Relaxed structures: Au2GeS3

The crystal structure of Au2GeS3 was changed from Cc to Fdd2 or Imm2. The composition was held, and the atoms and the lattice relaxed within each structure's symmetry.

Au2GeS3 (Cc), relaxed in PBEsol (VASP) (doubtful):
{"group": "Cc", "cell": {"a": 6.738, "b": 11.942, "c": 6.655, "beta": 104.97}, "sites": [["Au", "4a", 0.4273, 0.4173, 0.1096], ["Au", "4a", 0.4441, 0.2084, 0.6807], ["Ge", "4a", 0.318, 0.0876, 0.1116], ["S", "4a", 0.4662, 0.0572, 0.4672], ["S", "4a", 0.4789, 0.3977, 0.5237], ["S", "4a", 0.4996, 0.2331, 0.0423]]}

Au2GeS3 (Cc), relaxed in SCAN (GPAW):
{"group": "Cc", "cell": {"a": 6.875, "b": 12.095, "c": 6.675, "beta": 101.72}, "sites": [["Au", "4a", 0.4363, 0.4143, 0.0923], ["Au", "4a", 0.4488, 0.1935, 0.6899], ["Ge", "4a", 0.3099, 0.0872, 0.113], ["S", "4a", 0.458, 0.0533, 0.4564], ["S", "4a", 0.486, 0.3981, 0.5413], ["S", "4a", 0.4951, 0.2294, 0.0422]]}

Au2GeS3 (Imm2), unstable to distortion according to a learned potential, relaxed in r2SCAN (VASP) (doubtful: it relaxed to a cell whose proportions differ from the given one's by over 8%):
{"group": "Imm2", "cell": {"a": 3.944, "b": 11.779, "c": 5.969}, "sites": [["Au", "4d", 0, 0.2055, 0.7078], ["Ge", "2b", 0, 0.5, 0.772], ["S", "2a", 0, 0, 0.0647], ["S", "4d", 0, 0.3437, 0.9943]]}

Au2GeS3 (Imm2), unstable to distortion according to a learned potential, relaxed in SCAN (GPAW):
{"group": "Imm2", "cell": {"a": 4.03, "b": 11.527, "c": 5.81}, "sites": [["Au", "4d", 0, 0.1932, 0.707], ["Ge", "2b", 0, 0.5, 0.7682], ["S", "2a", 0, 0, 0.0621], ["S", "4d", 0, 0.3406, 0.9983]]}
